Relaxed structures: WMoO2S2

Hydrostatic pressure was applied to WMoO2S2. The atoms and the lattice relaxed at each pressure.

WMoO2S2 (P-6m2), at 2 GPa, relaxed in PBE+D3(BJ):
{"group": "P-6m2", "cell": {"a": 2.96, "c": 10.972}, "sites": [["Mo", "1a", 0, 0, 0], ["O", "2h", "1/3", "2/3", 0.1083], ["S", "2g", 0, 0, 0.3501], ["W", "1d", "1/3", "2/3", 0.5]]}

WMoO2S2 (P-6m2), at 4 GPa, relaxed in PBE+D3(BJ):
{"group": "P-6m2", "cell": {"a": 2.951, "c": 10.791}, "sites": [["Mo", "1a", 0, 0, 0], ["O", "2h", "1/3", "2/3", 0.11], ["S", "2g", 0, 0, 0.3476], ["W", "1d", "1/3", "2/3", 0.5]]}

WMoO2S2 (P-6m2), at 6 GPa, relaxed in PBE+D3(BJ):
{"group": "P-6m2", "cell": {"a": 2.941, "c": 10.652}, "sites": [["Mo", "1a", 0, 0, 0], ["O", "2h", "1/3", "2/3", 0.1115], ["S", "2g", 0, 0, 0.3456], ["W", "1d", "1/3", "2/3", 0.5]]}
